Relaxed structures: LiCuAg6O4

Biaxial strain was applied to LiCuAg6O4 in the (010) plane. Positive strain is tensile. Indices refer to the conventional cell of the ordered crystal (C2). The atoms and the rest of the lattice relaxed, so that the only stress is the imposed one.

LiCuAg6O4 (C2), -2% biaxial strain in the (010) plane, relaxed in PBE (VASP) (doubtful: the cells may differ in a second way, such as a distortion that only some of them made, so their differences needn't come from the stated change):
{"group": "C2", "cell": {"a": 8.374, "b": 10.123, "c": 5.728, "beta": 133.15}, "sites": [["Ag", "4c", 0.0058, 0.9929, 0.257], ["Ag", "4c", 0.2459, 0.2474, 0.246], ["Ag", "4c", 0.2465, 0.2515, 0.7473], ["Cu", "2b", 0, 0.5358, 0.5], ["Li", "2a", 0, 0.4966, 0], ["O", "4c", 0.1773, 0.404, 0.4268], ["O", "4c", 0.1931, 0.5879, 0.9562]]}

LiCuAg6O4 (C2), -1% biaxial strain in the (010) plane, relaxed in PBE (VASP) (doubtful: the cells may differ in a second way, such as a distortion that only some of them made, so their differences needn't come from the stated change):
{"group": "C2", "cell": {"a": 8.459, "b": 9.97, "c": 5.786, "beta": 133.15}, "sites": [["Ag", "4c", 0.0044, 0.9937, 0.256], ["Ag", "4c", 0.2461, 0.2466, 0.2464], ["Ag", "4c", 0.2461, 0.2523, 0.7475], ["Cu", "2b", 0, 0.5316, 0.5], ["Li", "2a", 0, 0.4974, 0], ["O", "4c", 0.1799, 0.405, 0.4275], ["O", "4c", 0.1922, 0.5878, 0.9536]]}

LiCuAg6O4 (C2), +1% biaxial strain in the (010) plane, relaxed in PBE (VASP):
{"group": "C2", "cell": {"a": 8.63, "b": 9.617, "c": 5.903, "beta": 133.15}, "sites": [["Ag", "4c", 0.0001, 0.9997, 0.2533], ["Ag", "4c", 0.2466, 0.2556, 0.7478], ["Ag", "4c", 0.247, 0.7444, 0.7459], ["Cu", "2b", 0, 0.5015, 0.5], ["Li", "2a", 0, 0.4999, 0], ["O", "4c", 0.1876, 0.4094, 0.4279], ["O", "4c", 0.1879, 0.5902, 0.9477]]}

LiCuAg6O4 (C2), +2% biaxial strain in the (010) plane, relaxed in PBE (VASP):
{"group": "C2", "cell": {"a": 8.716, "b": 9.48, "c": 5.962, "beta": 133.15}, "sites": [["Ag", "4c", 0, 0.9999, 0.2532], ["Ag", "4c", 0.246, 0.2554, 0.7475], ["Ag", "4c", 0.2462, 0.7446, 0.7448], ["Cu", "2b", 0, 0.5004, 0.5], ["Li", "2a", 0, 0.5, 0], ["O", "4c", 0.1884, 0.4105, 0.4294], ["O", "4c", 0.1885, 0.5894, 0.9476]]}

LiCuAg6O4 (C2), +2% biaxial strain in the (010) plane, other dimensions held, relaxed in PBE (VASP) (doubtful: the cells may differ in a second way, such as a distortion that only some of them made, so their differences needn't come from the stated change):
{"group": "C2", "cell": {"a": 8.716, "b": 9.755, "c": 5.962, "beta": 133.15}, "sites": [["Ag", "4c", 0.001, 0.9953, 0.2531], ["Ag", "4c", 0.2444, 0.2541, 0.7492], ["Ag", "4c", 0.2482, 0.2454, 0.251], ["Cu", "2b", 0, 0.5231, 0.5], ["Li", "2a", 0, 0.4985, 0], ["O", "4c", 0.1881, 0.4061, 0.4337], ["O", "4c", 0.1916, 0.5883, 0.9476]]}
